Crystal record: In8P3As5 (P2)

In8P3As5 was derived from Ga8P3As5 (P2; itself made from GaAs by substitution) by replacing Ga by In.

Method
VASP relaxed the cell in r2SCAN, with PBE PAW potentials (P, As, In_d), a 450 eV cutoff, Gaussian smearing of 0.02 eV. That geometry also served for the hybrid HSE06 (VASP). A copy was also relaxed with PBEsol (VASP).

Computing times, on virtual CPUs of a shared Intel Xeon server
Method | k-points | One run
r2SCAN (VASP) | 4×5×3 | 4.3 min on 8 CPUs
PBEsol (VASP) | 4×5×3 | 2.9 min on 6 CPUs
LAK (VASP) | 4×5×3 | 15 min on 4 CPUs
HSE06 (VASP) | 2×3×2 | 7 min on 16 CPUs
One run is the wall time to compute the 16-atom cell from scratch, at fixed geometry with those k-points, plus any analysis of its bands, orbitals and charges, which differs between methods.

The formation energy's elemental references include orthorhombic P.

Structure
data_In8P3As5
_symmetry_space_group_name_H-M 'P2'
_symmetry_Int_Tables_number 3
_cell_length_a 8.531
_cell_length_b 6.03
_cell_length_c 9.532
_cell_angle_alpha 90
_cell_angle_beta 116.54
_cell_angle_gamma 90
loop_
_atom_site_label
_atom_site_fract_x
_atom_site_fract_y
_atom_site_fract_z
P1 0.1234 0.2496 0.7517
P2 0 0.7494 0
In1 0.1178 0.9968 0.2448
In2 0.6296 0.0073 0.2491
In3 0.7572 0.5016 0.0045
In4 0 0.4839 0.5
In5 0.5 0.5051 0.5
As1 0.5 0.7498 0
As2 0.2453 0.7503 0.5002
As3 0.372 0.2503 0.2484

Properties
Property | Method and value
Band gap (eV) | r2SCAN gives 0.42, HSE06 gives 0.73, PBEsol gives 0.00
Formation energy (eV/atom) | r2SCAN gives −0.382, PBEsol gives −0.195
Volume per atom (Å³) | r2SCAN gives 27.42, PBEsol gives 27.15
Harmonic-mean electron mass (m_e) | r2SCAN gives 0.030
Harmonic-mean hole mass (m_e) | r2SCAN gives 0.08

In r2SCAN the valence edge is mainly As p and P p; the conduction edge is mainly In s and As s.

Stability
At 0 K, the machine-learned potential MACE-MPA-0+D3(BJ) finds no imaginary vibration in a supercell of 64 atoms.